Relaxed structures: MoSeTe

In strained MoSeTe, one Te atom in 8 was replaced by P or Br. All runs used one cell of 24 atoms, in which the atoms and the lattice normal to the strained plane relaxed.

P substituting for Te in MoSeTe (P-3m1), under +1.2% of biaxial strain in the (0001) plane (on the ordered crystal's own axes), 1 in 8, relaxed in rev-vdW-DF2 (VASP):
{"group": "P3m1", "cell": {"a": 6.918, "c": 13.191}, "sites": [["Mo", "1a", 0, 0, 0.735], ["Mo", "1c", "2/3", "1/3", 0.2608], ["Mo", "3d", 0.0006, 0.5003, 0.7364], ["Mo", "3d", 0.1612, 0.3224, 0.261], ["P", "1a", 0, 0, 0.1493], ["Se", "1a", 0, 0, 0.3888], ["Se", "1c", "2/3", "1/3", 0.6148], ["Se", "3d", 0.1672, 0.3344, 0.6144], ["Se", "3d", 0.5006, 0.0013, 0.3811], ["Te", "1c", "2/3", "1/3", 0.8764], ["Te", "3d", 0.0015, 0.5007, 0.1216], ["Te", "3d", 0.1654, 0.3308, 0.8771]]}

Br substituting for Te in MoSeTe (P-3m1), under +1.2% of biaxial strain in the (0001) plane (on the ordered crystal's own axes), 1 in 8, spin-polarized, relaxed in rev-vdW-DF2 (VASP):
{"group": "P3m1", "cell": {"a": 6.918, "c": 13.404}, "sites": [["Br", "1a", 0, 0, 0.1322], ["Mo", "1a", 0, 0, 0.7349], ["Mo", "1c", "2/3", "1/3", 0.2651], ["Mo", "3d", 0.1651, 0.3302, 0.2642], ["Mo", "3d", 0.5, 0.0001, 0.7352], ["Se", "1a", 0, 0, 0.3859], ["Se", "1c", "2/3", "1/3", 0.615], ["Se", "3d", 0.0046, 0.5023, 0.384], ["Se", "3d", 0.1667, 0.3335, 0.6151], ["Te", "1c", "2/3", "1/3", 0.8737], ["Te", "3d", 0.1664, 0.3327, 0.8738], ["Te", "3d", 0.5006, 0.0012, 0.1254]]}
